Crystal record: Na3Fe3TiO8 (P2/m)

The starting structure is Materials Project mp-1221213.

VASP relaxed the atoms and the lattice in PBE+U, with PBE PAW potentials (O, Na_pv, Ti_pv, Fe_pv), a 520 eV cutoff, Gaussian smearing of 0.05 eV, U = 5.3 eV on Fe d and 5×4×4 k-points along the computed cell's own vectors. r2SCAN was run once at that geometry, with no U, from the same starting spins. The spins are collinear and spin–orbit coupling is left out, so no moment has an orbital part. An atom's moment is the part within a sphere round it, so the atoms' moments needn't add up to the cell's. In a test, such moments on V to Ni lay typically 0.2 to 0.4 μB from measured ordered moments. In a test, a search of spin orders like the one below ended with antiparallel spins for three in four known antiferromagnets, and with parallel ones for seven in eight ferromagnets.

Computing times, on virtual CPUs of a shared server
Method | k-points | Work | Runs | Total CPU time
PBE+U (VASP) | 5×4×4 | 1 cell of 15 atoms, relaxed | 6 | 52 min
r2SCAN (VASP) | 5×4×4 | 1 cell of 15 atoms, fixed geometry | 1 | 23 min
A total includes any relaxation, mostly from another method's geometry, and further runs for band edges, spin states, other properties or references, whose cells and meshes can differ.

The PBE+U formation energy is against the pure elements, each relaxed by the same method but with no U on Fe. It includes the fitted corrections of Wang et al. (2021) that the Materials Project uses: −0.687 eV for each O and −2.256 eV for each Fe. In a test on known compounds, such values lay typically 0.05 eV per atom from measured enthalpies, and over 0.18 in one case of ten. It doesn't show whether the crystal is stable against other compounds.

Net spin moment of the 15-atom cell: PBE+U gives 5.00 μB, r2SCAN gives 5.00 μB
Formation energy: PBE+U gives −2.151 eV/atom
Volume: PBE+U gives 11.66 Å³ per atom

In PBE+U the state given has antiparallel spins that don't cancel, and a gap at the computed k-points. Its spins started with sizes of 5 μB on Fe. The crystal was first relaxed from a start with parallel spins, and two other patterns of signs were then tried at that geometry. The lower lay 11 meV per atom of Fe below the first state, so it was relaxed in its turn and is the one given. The first had parallel spins, with a net moment of 15.00 μB for this cell. An order that wasn't tried may lie lower. The relaxation kept the symmetry of the atoms and their starting spins. Any distortions of under 0.02 Å were then averaged out.

The crystal is monoclinic (P2/m). Its 15-atom cell in JSON:
{"lattice_angstrom": [[5.2396, 0.0, -0.004], [0.0, 6.049, 0.0], [-1.7904, 0.0, 5.5177]], "species": ["O", "O", "O", "O", "O", "O", "O", "O", "Na", "Na", "Na", "Ti", "Fe", "Fe", "Fe"], "fractional": [[0.2685, 0.5, 0.3002], [0.7744, 0.7535, 0.3081], [0.256, 0.0, 0.3123], [0.7744, 0.2465, 0.3081], [0.744, 0.0, 0.6877], [0.2256, 0.2465, 0.6919], [0.7315, 0.5, 0.6998], [0.2256, 0.7535, 0.6919], [0.0, 0.2387, 0.0], [0.5, 0.5, 0.0], [0.0, 0.7613, 0.0], [0.0, 0.0, 0.5], [0.5, 0.7499, 0.5], [0.5, 0.2501, 0.5], [0.0, 0.5, 0.5]]}

Spin moments in μB, in the same order of atoms:
PBE+U: 0.08 0.18 0.00 0.01 0.00 0.01 0.08 0.18 0.00 0.00 0.00 0.01 4.28 −4.27 4.26
r2SCAN: 0.11 0.23 0.00 0.01 0.00 0.01 0.11 0.23 0.00 0.00 0.00 0.01 4.11 −4.08 4.09